Relaxed structures: NiAl

A uniaxial stress strained NiAl along [110]. Positive strain is tensile. The atoms and the rest of the lattice relaxed, so that the only stress is the imposed one.

NiAl (Pm-3m), relaxed in mBEEF (VASP):
{"group": "Pm-3m", "cell": {"a": 2.854}, "sites": [["Al", "1b", 0.5, 0.5, 0.5], ["Ni", "1a", 0, 0, 0]]}

NiAl (Pm-3m), -2% uniaxial strain along [110], relaxed in r2SCAN (our DFT code):
{"group": "Cmmm", "cell": {"a": 3.968, "b": 4.042, "c": 2.9}, "sites": [["Al", "2c", 0, 0.5, 0.5], ["Ni", "2a", 0, 0, 0]]}

NiAl (Pm-3m), -2% uniaxial strain along [110], relaxed in PBEsol (our DFT code):
{"group": "Cmmm", "cell": {"a": 3.966, "b": 4.038, "c": 2.902}, "sites": [["Al", "2c", 0, 0.5, 0.5], ["Ni", "2a", 0, 0, 0]]}

NiAl (Pm-3m), -2% uniaxial strain along [110], relaxed in LDA (VASP):
{"group": "Cmmm", "cell": {"a": 3.932, "b": 4.006, "c": 2.874}, "sites": [["Al", "2c", 0, 0.5, 0.5], ["Ni", "2a", 0, 0, 0]]}

NiAl (Pm-3m), -2% uniaxial strain along [110], relaxed in revTPSS (VASP):
{"group": "Cmmm", "cell": {"a": 3.962, "b": 4.035, "c": 2.897}, "sites": [["Al", "2c", 0, 0.5, 0.5], ["Ni", "2a", 0, 0, 0]]}

NiAl (Pm-3m), -2% uniaxial strain along [110], relaxed in mBEEF (VASP):
{"group": "Cmmm", "cell": {"a": 3.955, "b": 4.038, "c": 2.881}, "sites": [["Al", "2c", 0, 0.5, 0.5], ["Ni", "2a", 0, 0, 0]]}

NiAl (Pm-3m), -1% uniaxial strain along [110], relaxed in r2SCAN (our DFT code):
{"group": "Cmmm", "cell": {"a": 4.008, "b": 4.046, "c": 2.879}, "sites": [["Al", "2c", 0, 0.5, 0.5], ["Ni", "2a", 0, 0, 0]]}

NiAl (Pm-3m), -1% uniaxial strain along [110], relaxed in PBEsol (our DFT code):
{"group": "Cmmm", "cell": {"a": 4.007, "b": 4.044, "c": 2.879}, "sites": [["Al", "2c", 0, 0.5, 0.5], ["Ni", "2a", 0, 0, 0]]}

NiAl (Pm-3m), -1% uniaxial strain along [110], relaxed in LDA (VASP):
{"group": "Cmmm", "cell": {"a": 3.972, "b": 4.01, "c": 2.853}, "sites": [["Al", "2c", 0, 0.5, 0.5], ["Ni", "2a", 0, 0, 0]]}

NiAl (Pm-3m), -1% uniaxial strain along [110], relaxed in revTPSS (VASP):
{"group": "Cmmm", "cell": {"a": 4.003, "b": 4.041, "c": 2.876}, "sites": [["Al", "2c", 0, 0.5, 0.5], ["Ni", "2a", 0, 0, 0]]}

NiAl (Pm-3m), -1% uniaxial strain along [110], relaxed in mBEEF (VASP):
{"group": "Cmmm", "cell": {"a": 3.996, "b": 4.038, "c": 2.866}, "sites": [["Al", "2c", 0, 0.5, 0.5], ["Ni", "2a", 0, 0, 0]]}

NiAl (Pm-3m), -1% uniaxial strain along [110], relaxed in HSE06 (our DFT code):
{"group": "Cmmm", "cell": {"a": 4.014, "b": 4.047, "c": 2.889}, "sites": [["Al", "2c", 0, 0.5, 0.5], ["Ni", "2a", 0, 0, 0]]}

NiAl (Pm-3m), -1% uniaxial strain along [110], relaxed in optB88-vdW (CP2K):
{"group": "Cmmm", "cell": {"a": 4.043, "b": 4.08, "c": 2.908}, "sites": [["Al", "2c", 0, 0.5, 0.5], ["Ni", "2a", 0, 0, 0]]}

NiAl (Pm-3m), +1% uniaxial strain along [110], relaxed in r2SCAN (our DFT code):
{"group": "Cmmm", "cell": {"a": 4.051, "b": 4.089, "c": 2.848}, "sites": [["Al", "2c", 0, 0.5, 0.5], ["Ni", "2a", 0, 0, 0]]}

NiAl (Pm-3m), +1% uniaxial strain along [110], relaxed in PBEsol (our DFT code):
{"group": "Cmmm", "cell": {"a": 4.049, "b": 4.087, "c": 2.846}, "sites": [["Al", "2c", 0, 0.5, 0.5], ["Ni", "2a", 0, 0, 0]]}

NiAl (Pm-3m), +1% uniaxial strain along [110], relaxed in LDA (VASP):
{"group": "Cmmm", "cell": {"a": 4.012, "b": 4.052, "c": 2.822}, "sites": [["Al", "2c", 0, 0.5, 0.5], ["Ni", "2a", 0, 0, 0]]}

NiAl (Pm-3m), +1% uniaxial strain along [110], relaxed in revTPSS (VASP):
{"group": "Cmmm", "cell": {"a": 4.045, "b": 4.083, "c": 2.844}, "sites": [["Al", "2c", 0, 0.5, 0.5], ["Ni", "2a", 0, 0, 0]]}

NiAl (Pm-3m), +1% uniaxial strain along [110], relaxed in mBEEF (VASP):
{"group": "Cmmm", "cell": {"a": 4.033, "b": 4.076, "c": 2.843}, "sites": [["Al", "2c", 0, 0.5, 0.5], ["Ni", "2a", 0, 0, 0]]}

NiAl (Pm-3m), +1% uniaxial strain along [110], relaxed in HSE06 (our DFT code):
{"group": "Cmmm", "cell": {"a": 4.061, "b": 4.095, "c": 2.844}, "sites": [["Al", "2c", 0, 0.5, 0.5], ["Ni", "2a", 0, 0, 0]]}

NiAl (Pm-3m), +1% uniaxial strain along [110], relaxed in optB88-vdW (CP2K):
{"group": "Cmmm", "cell": {"a": 4.086, "b": 4.125, "c": 2.871}, "sites": [["Al", "2c", 0, 0.5, 0.5], ["Ni", "2a", 0, 0, 0]]}

NiAl (Pm-3m), +2% uniaxial strain along [110], relaxed in r2SCAN (our DFT code):
{"group": "Cmmm", "cell": {"a": 4.053, "b": 4.13, "c": 2.834}, "sites": [["Al", "2c", 0, 0.5, 0.5], ["Ni", "2a", 0, 0, 0]]}

NiAl (Pm-3m), +2% uniaxial strain along [110], relaxed in PBEsol (our DFT code):
{"group": "Cmmm", "cell": {"a": 4.052, "b": 4.128, "c": 2.831}, "sites": [["Al", "2c", 0, 0.5, 0.5], ["Ni", "2a", 0, 0, 0]]}

NiAl (Pm-3m), +2% uniaxial strain along [110], relaxed in LDA (VASP):
{"group": "Cmmm", "cell": {"a": 4.014, "b": 4.092, "c": 2.808}, "sites": [["Al", "2c", 0, 0.5, 0.5], ["Ni", "2a", 0, 0, 0]]}

NiAl (Pm-3m), +2% uniaxial strain along [110], relaxed in revTPSS (VASP):
{"group": "Cmmm", "cell": {"a": 4.048, "b": 4.124, "c": 2.829}, "sites": [["Al", "2c", 0, 0.5, 0.5], ["Ni", "2a", 0, 0, 0]]}

NiAl (Pm-3m), +2% uniaxial strain along [110], relaxed in mBEEF (VASP):
{"group": "Cmmm", "cell": {"a": 4.031, "b": 4.117, "c": 2.832}, "sites": [["Al", "2c", 0, 0.5, 0.5], ["Ni", "2a", 0, 0, 0]]}

NiAl (Pm-3m), +2% uniaxial strain along [110], relaxed in optB88-vdW (CP2K):
{"group": "Cmmm", "cell": {"a": 4.09, "b": 4.165, "c": 2.854}, "sites": [["Al", "2c", 0, 0.5, 0.5], ["Ni", "2a", 0, 0, 0]]}

NiAl (Pm-3m), +2% uniaxial strain along [110], other dimensions held, relaxed in r2SCAN (our DFT code):
{"group": "Cmmm", "cell": {"a": 4.049, "b": 4.13, "c": 2.863}, "sites": [["Al", "2c", 0, 0.5, 0.5], ["Ni", "2a", 0, 0, 0]]}

NiAl (Pm-3m), +2% uniaxial strain along [110], other dimensions held, relaxed in PBEsol (our DFT code):
{"group": "Cmmm", "cell": {"a": 4.047, "b": 4.128, "c": 2.862}, "sites": [["Al", "2c", 0, 0.5, 0.5], ["Ni", "2a", 0, 0, 0]]}

NiAl (Pm-3m), +2% uniaxial strain along [110], other dimensions held, relaxed in LDA (VASP):
{"group": "Cmmm", "cell": {"a": 4.012, "b": 4.092, "c": 2.837}, "sites": [["Al", "2c", 0, 0.5, 0.5], ["Ni", "2a", 0, 0, 0]]}

NiAl (Pm-3m), +2% uniaxial strain along [110], other dimensions held, relaxed in revTPSS (VASP):
{"group": "Cmmm", "cell": {"a": 4.043, "b": 4.124, "c": 2.859}, "sites": [["Al", "2c", 0, 0.5, 0.5], ["Ni", "2a", 0, 0, 0]]}

NiAl (Pm-3m), +2% uniaxial strain along [110], other dimensions held, relaxed in mBEEF (VASP):
{"group": "Cmmm", "cell": {"a": 4.036, "b": 4.117, "c": 2.854}, "sites": [["Al", "2c", 0, 0.5, 0.5], ["Ni", "2a", 0, 0, 0]]}

NiAl (Pm-3m), +2% uniaxial strain along [110], other dimensions held, relaxed in HSE06 (our DFT code):
{"group": "Cmmm", "cell": {"a": 4.054, "b": 4.135, "c": 2.867}, "sites": [["Al", "2c", 0, 0.5, 0.5], ["Ni", "2a", 0, 0, 0]]}

NiAl (Pm-3m), +2% uniaxial strain along [110], other dimensions held, relaxed in optB88-vdW (CP2K):
{"group": "Cmmm", "cell": {"a": 4.084, "b": 4.165, "c": 2.888}, "sites": [["Al", "2c", 0, 0.5, 0.5], ["Ni", "2a", 0, 0, 0]]}
